Relaxed structures: Ga5PAs3Sb

In Ga5PAs3Sb, every Ga atom was replaced by Al or In. Each began in the structure of Ga5PAs3Sb, and the atoms and the lattice relaxed within its symmetry.

Ga5PAs3Sb (Imm2), relaxed in PBEsol (our DFT code):
{"group": "Imm2", "cell": {"a": 4.036, "b": 4.036, "c": 28.503}, "sites": [["As", "2a", 0, 0, 0.2478], ["As", "2a", 0, 0, 0.6494], ["As", "2a", 0, 0, 0.8463], ["Ga", "2b", 0, 0.5, 0.0088], ["Ga", "2b", 0, 0.5, 0.1985], ["Ga", "2b", 0, 0.5, 0.3955], ["Ga", "2b", 0, 0.5, 0.6002], ["Ga", "2b", 0, 0.5, 0.797], ["P", "2a", 0, 0, 0.0545], ["Sb", "2a", 0, 0, 0.4521]]}

Ga5PAs3Sb (Imm2), relaxed in r2SCAN+rVV10 (our DFT code):
{"group": "Imm2", "cell": {"a": 4.028, "b": 4.029, "c": 28.47}, "sites": [["As", "2a", 0, 0, 0.2478], ["As", "2a", 0, 0, 0.6495], ["As", "2a", 0, 0, 0.8462], ["Ga", "2b", 0, 0.5, 0.0087], ["Ga", "2b", 0, 0.5, 0.1986], ["Ga", "2b", 0, 0.5, 0.3954], ["Ga", "2b", 0, 0.5, 0.6004], ["Ga", "2b", 0, 0.5, 0.7969], ["P", "2a", 0, 0, 0.0546], ["Sb", "2a", 0, 0, 0.452]]}

Ga5PAs3Sb (Imm2), relaxed in MS-PBEl (VASP):
{"group": "Imm2", "cell": {"a": 4.07, "b": 4.076, "c": 28.732}, "sites": [["As", "2a", 0, 0, 0.248], ["As", "2a", 0, 0, 0.6492], ["As", "2a", 0, 0, 0.8466], ["Ga", "2b", 0, 0.5, 0.0083], ["Ga", "2b", 0, 0.5, 0.1988], ["Ga", "2b", 0, 0.5, 0.3958], ["Ga", "2b", 0, 0.5, 0.5998], ["Ga", "2b", 0, 0.5, 0.7975], ["P", "2a", 0, 0, 0.0539], ["Sb", "2a", 0, 0, 0.4519]]}

Ga5PAs3Sb (Imm2), relaxed in HSE06 (our DFT code):
{"group": "Imm2", "cell": {"a": 4.051, "b": 4.051, "c": 28.668}, "sites": [["As", "2a", 0, 0, 0.2478], ["As", "2a", 0, 0, 0.6494], ["As", "2a", 0, 0, 0.8463], ["Ga", "2b", 0, 0.5, 0.0086], ["Ga", "2b", 0, 0.5, 0.1986], ["Ga", "2b", 0, 0.5, 0.3955], ["Ga", "2b", 0, 0.5, 0.6003], ["Ga", "2b", 0, 0.5, 0.797], ["P", "2a", 0, 0, 0.0544], ["Sb", "2a", 0, 0, 0.452]]}

Ga5PAs3Sb (Imm2), relaxed in HSE12s+SOC (our DFT code):
{"group": "Imm2", "cell": {"a": 4.047, "b": 4.048, "c": 28.643}, "sites": [["As", "2a", 0, 0, 0.2478], ["As", "2a", 0, 0, 0.6494], ["As", "2a", 0, 0, 0.8463], ["Ga", "2b", 0, 0.5, 0.0086], ["Ga", "2b", 0, 0.5, 0.1986], ["Ga", "2b", 0, 0.5, 0.3955], ["Ga", "2b", 0, 0.5, 0.6003], ["Ga", "2b", 0, 0.5, 0.797], ["P", "2a", 0, 0, 0.0544], ["Sb", "2a", 0, 0, 0.452]]}

Al5PAs3Sb (Imm2), relaxed in r2SCAN (our DFT code):
{"group": "Imm2", "cell": {"a": 4.056, "b": 4.057, "c": 28.668}, "sites": [["Al", "2b", 0, 0.5, 0.0093], ["Al", "2b", 0, 0.5, 0.1986], ["Al", "2b", 0, 0.5, 0.3948], ["Al", "2b", 0, 0.5, 0.6008], ["Al", "2b", 0, 0.5, 0.7966], ["As", "2a", 0, 0, 0.2476], ["As", "2a", 0, 0, 0.6496], ["As", "2a", 0, 0, 0.8457], ["P", "2a", 0, 0, 0.0551], ["Sb", "2a", 0, 0, 0.452]]}

Al5PAs3Sb (Imm2), relaxed in PBEsol (our DFT code):
{"group": "Imm2", "cell": {"a": 4.052, "b": 4.053, "c": 28.612}, "sites": [["Al", "2a", 0, 0, 0.0094], ["Al", "2a", 0, 0, 0.1985], ["Al", "2a", 0, 0, 0.395], ["Al", "2a", 0, 0, 0.6006], ["Al", "2a", 0, 0, 0.7966], ["As", "2b", 0, 0.5, 0.2476], ["As", "2b", 0, 0.5, 0.6495], ["As", "2b", 0, 0.5, 0.8457], ["P", "2b", 0, 0.5, 0.0551], ["Sb", "2b", 0, 0.5, 0.4521]]}

Al5PAs3Sb (Imm2), relaxed in MS-PBEl (VASP):
{"group": "Imm2", "cell": {"a": 4.081, "b": 4.081, "c": 28.875}, "sites": [["Al", "2a", 0, 0, 0.0094], ["Al", "2a", 0, 0, 0.1985], ["Al", "2a", 0, 0, 0.3949], ["Al", "2a", 0, 0, 0.6006], ["Al", "2a", 0, 0, 0.7966], ["As", "2b", 0, 0.5, 0.2476], ["As", "2b", 0, 0.5, 0.6495], ["As", "2b", 0, 0.5, 0.8458], ["P", "2b", 0, 0.5, 0.055], ["Sb", "2b", 0, 0.5, 0.4521]]}

Al5PAs3Sb (Imm2), relaxed in HSE06 (our DFT code):
{"group": "Imm2", "cell": {"a": 4.056, "b": 4.057, "c": 28.679}, "sites": [["Al", "2a", 0, 0, 0.0092], ["Al", "2a", 0, 0, 0.1985], ["Al", "2a", 0, 0, 0.395], ["Al", "2a", 0, 0, 0.6006], ["Al", "2a", 0, 0, 0.7967], ["As", "2b", 0, 0.5, 0.2476], ["As", "2b", 0, 0.5, 0.6495], ["As", "2b", 0, 0.5, 0.8458], ["P", "2b", 0, 0.5, 0.0549], ["Sb", "2b", 0, 0.5, 0.4521]]}

Al5PAs3Sb (Imm2), relaxed in HSE12s+SOC (our DFT code):
{"group": "Imm2", "cell": {"a": 4.052, "b": 4.053, "c": 28.651}, "sites": [["Al", "2a", 0, 0, 0.0092], ["Al", "2a", 0, 0, 0.1985], ["Al", "2a", 0, 0, 0.395], ["Al", "2a", 0, 0, 0.6006], ["Al", "2a", 0, 0, 0.7967], ["As", "2b", 0, 0.5, 0.2476], ["As", "2b", 0, 0.5, 0.6495], ["As", "2b", 0, 0.5, 0.8458], ["P", "2b", 0, 0.5, 0.0549], ["Sb", "2b", 0, 0.5, 0.4521]]}

In5PAs3Sb (Imm2), relaxed in r2SCAN (our DFT code):
{"group": "Imm2", "cell": {"a": 4.359, "b": 4.359, "c": 30.722}, "sites": [["As", "2b", 0, 0.5, 0.2478], ["As", "2b", 0, 0.5, 0.6495], ["As", "2b", 0, 0.5, 0.8462], ["In", "2a", 0, 0, 0.0083], ["In", "2a", 0, 0, 0.1986], ["In", "2a", 0, 0, 0.3956], ["In", "2a", 0, 0, 0.6005], ["In", "2a", 0, 0, 0.797], ["P", "2b", 0, 0.5, 0.0545], ["Sb", "2b", 0, 0.5, 0.4519]]}

In5PAs3Sb (Imm2), relaxed in PBEsol (our DFT code):
{"group": "Imm2", "cell": {"a": 4.342, "b": 4.342, "c": 30.571}, "sites": [["As", "2a", 0, 0, 0.2478], ["As", "2a", 0, 0, 0.6494], ["As", "2a", 0, 0, 0.8464], ["In", "2b", 0, 0.5, 0.0084], ["In", "2b", 0, 0.5, 0.1985], ["In", "2b", 0, 0.5, 0.3957], ["In", "2b", 0, 0.5, 0.6003], ["In", "2b", 0, 0.5, 0.797], ["P", "2a", 0, 0, 0.0544], ["Sb", "2a", 0, 0, 0.452]]}

In5PAs3Sb (Imm2), relaxed in r2SCAN+rVV10 (our DFT code):
{"group": "Imm2", "cell": {"a": 4.34, "b": 4.34, "c": 30.576}, "sites": [["As", "2b", 0, 0.5, 0.2478], ["As", "2b", 0, 0.5, 0.6495], ["As", "2b", 0, 0.5, 0.8462], ["In", "2a", 0, 0, 0.0084], ["In", "2a", 0, 0, 0.1986], ["In", "2a", 0, 0, 0.3956], ["In", "2a", 0, 0, 0.6005], ["In", "2a", 0, 0, 0.797], ["P", "2b", 0, 0.5, 0.0545], ["Sb", "2b", 0, 0.5, 0.4519]]}

In5PAs3Sb (Imm2), relaxed in MS-PBEl (VASP):
{"group": "Imm2", "cell": {"a": 4.379, "b": 4.386, "c": 30.893}, "sites": [["As", "2a", 0, 0, 0.2521], ["As", "2a", 0, 0, 0.6534], ["As", "2a", 0, 0, 0.8505], ["In", "2b", 0, 0.5, 0.2029], ["In", "2b", 0, 0.5, 0.3997], ["In", "2b", 0, 0.5, 0.604], ["In", "2b", 0, 0.5, 0.8015], ["In", "2b", 0, 0.5, 0.9922], ["P", "2a", 0, 0, 0.4458], ["Sb", "2a", 0, 0, 0.048]]}

In5PAs3Sb (Imm2), relaxed in HSE06 (our DFT code):
{"group": "Imm2", "cell": {"a": 4.351, "b": 4.352, "c": 30.77}, "sites": [["As", "2b", 0, 0.5, 0.2478], ["As", "2b", 0, 0.5, 0.6494], ["As", "2b", 0, 0.5, 0.8464], ["In", "2a", 0, 0, 0.0082], ["In", "2a", 0, 0, 0.1986], ["In", "2a", 0, 0, 0.3958], ["In", "2a", 0, 0, 0.6003], ["In", "2a", 0, 0, 0.7971], ["P", "2b", 0, 0.5, 0.0543], ["Sb", "2b", 0, 0.5, 0.452]]}

In5PAs3Sb (Imm2), relaxed in HSE12s+SOC (our DFT code):
{"group": "Imm2", "cell": {"a": 4.345, "b": 4.345, "c": 30.73}, "sites": [["As", "2a", 0, 0, 0.2478], ["As", "2a", 0, 0, 0.6494], ["As", "2a", 0, 0, 0.8464], ["In", "2b", 0, 0.5, 0.0083], ["In", "2b", 0, 0.5, 0.1986], ["In", "2b", 0, 0.5, 0.3957], ["In", "2b", 0, 0.5, 0.6004], ["In", "2b", 0, 0.5, 0.7971], ["P", "2a", 0, 0, 0.0543], ["Sb", "2a", 0, 0, 0.452]]}

Al5PAs3Sb (Imm2), held on the lattice of Ga5PAs3Sb, relaxed in r2SCAN (our DFT code):
{"group": "Imm2", "cell": {"a": 4.043, "b": 4.044, "c": 28.577}, "sites": [["Al", "2a", 0, 0, 0.0093], ["Al", "2a", 0, 0, 0.1986], ["Al", "2a", 0, 0, 0.3948], ["Al", "2a", 0, 0, 0.6008], ["Al", "2a", 0, 0, 0.7966], ["As", "2b", 0, 0.5, 0.2476], ["As", "2b", 0, 0.5, 0.6496], ["As", "2b", 0, 0.5, 0.8456], ["P", "2b", 0, 0.5, 0.0551], ["Sb", "2b", 0, 0.5, 0.452]]}

Al5PAs3Sb (Imm2), held on the lattice of Ga5PAs3Sb, relaxed in PBEsol (our DFT code):
{"group": "Imm2", "cell": {"a": 4.036, "b": 4.036, "c": 28.503}, "sites": [["Al", "2a", 0, 0, 0.0094], ["Al", "2a", 0, 0, 0.1985], ["Al", "2a", 0, 0, 0.3949], ["Al", "2a", 0, 0, 0.6006], ["Al", "2a", 0, 0, 0.7966], ["As", "2b", 0, 0.5, 0.2476], ["As", "2b", 0, 0.5, 0.6495], ["As", "2b", 0, 0.5, 0.8457], ["P", "2b", 0, 0.5, 0.0551], ["Sb", "2b", 0, 0.5, 0.4521]]}

Al5PAs3Sb (Imm2), held on the lattice of Ga5PAs3Sb, relaxed in MS-PBEl (VASP):
{"group": "Imm2", "cell": {"a": 4.071, "b": 4.074, "c": 28.734}, "sites": [["Al", "2b", 0, 0.5, 0.0095], ["Al", "2b", 0, 0.5, 0.1985], ["Al", "2b", 0, 0.5, 0.3949], ["Al", "2b", 0, 0.5, 0.6006], ["Al", "2b", 0, 0.5, 0.7966], ["As", "2a", 0, 0, 0.2476], ["As", "2a", 0, 0, 0.6495], ["As", "2a", 0, 0, 0.8457], ["P", "2a", 0, 0, 0.0551], ["Sb", "2a", 0, 0, 0.4521]]}

Al5PAs3Sb (Imm2), held on the lattice of Ga5PAs3Sb, relaxed in HSE06 (our DFT code):
{"group": "Imm2", "cell": {"a": 4.051, "b": 4.051, "c": 28.67}, "sites": [["Al", "2b", 0, 0.5, 0.0092], ["Al", "2b", 0, 0.5, 0.1985], ["Al", "2b", 0, 0.5, 0.395], ["Al", "2b", 0, 0.5, 0.6006], ["Al", "2b", 0, 0.5, 0.7967], ["As", "2a", 0, 0, 0.2476], ["As", "2a", 0, 0, 0.6495], ["As", "2a", 0, 0, 0.8458], ["P", "2a", 0, 0, 0.0549], ["Sb", "2a", 0, 0, 0.4521]]}

Al5PAs3Sb (Imm2), held on the lattice of Ga5PAs3Sb, relaxed in HSE12s+SOC (our DFT code):
{"group": "Imm2", "cell": {"a": 4.047, "b": 4.048, "c": 28.646}, "sites": [["Al", "2b", 0, 0.5, 0.0092], ["Al", "2b", 0, 0.5, 0.1985], ["Al", "2b", 0, 0.5, 0.395], ["Al", "2b", 0, 0.5, 0.6006], ["Al", "2b", 0, 0.5, 0.7967], ["As", "2a", 0, 0, 0.2476], ["As", "2a", 0, 0, 0.6495], ["As", "2a", 0, 0, 0.8458], ["P", "2a", 0, 0, 0.0549], ["Sb", "2a", 0, 0, 0.4521]]}
